Relaxed structures: Ru

Films of Ru with (111) faces were cut to different thicknesses. Each has the bulk's composition, and bare surfaces. The in-plane lattice was held at the bulk's, and all atoms relaxed.

The (111) surface of Ru (Fm-3m), 6.6 Å film, relaxed in PBE (VASP):
3
Lattice="2.6942 0 0 -1.3471 2.3333 0 0 0 17.3981" pbc="T T F"
Ru 0 1.556 6.582
Ru 1.347 0.778 8.699
Ru 0 0 10.817

The (111) surface of Ru (Fm-3m), 8.8 Å film, relaxed in PBE (VASP):
4
Lattice="2.6942 0 0 -1.3471 2.3333 0 0 0 19.5971" pbc="T T F"
Ru 0 1.556 6.574
Ru 1.347 0.778 8.672
Ru 0 0 10.925
Ru 0 1.556 13.024

The (111) surface of Ru (Fm-3m), 11.0 Å film, relaxed in PBE (VASP):
5
Lattice="2.6942 0 0 -1.3471 2.3333 0 0 0 21.7961" pbc="T T F"
Ru 0 1.556 6.578
Ru 1.347 0.778 8.675
Ru 0 0 10.898
Ru 0 1.556 13.121
Ru 1.347 0.778 15.218

The (111) surface of Ru (Fm-3m), 13.2 Å film, relaxed in PBE (VASP):
6
Lattice="2.6942 0 0 -1.3471 2.3333 0 0 0 23.9952" pbc="T T F"
Ru 0 1.556 6.584
Ru 1.347 0.778 8.681
Ru 0 0 10.891
Ru 0 1.556 13.104
Ru 1.347 0.778 15.314
Ru 0 0 17.411
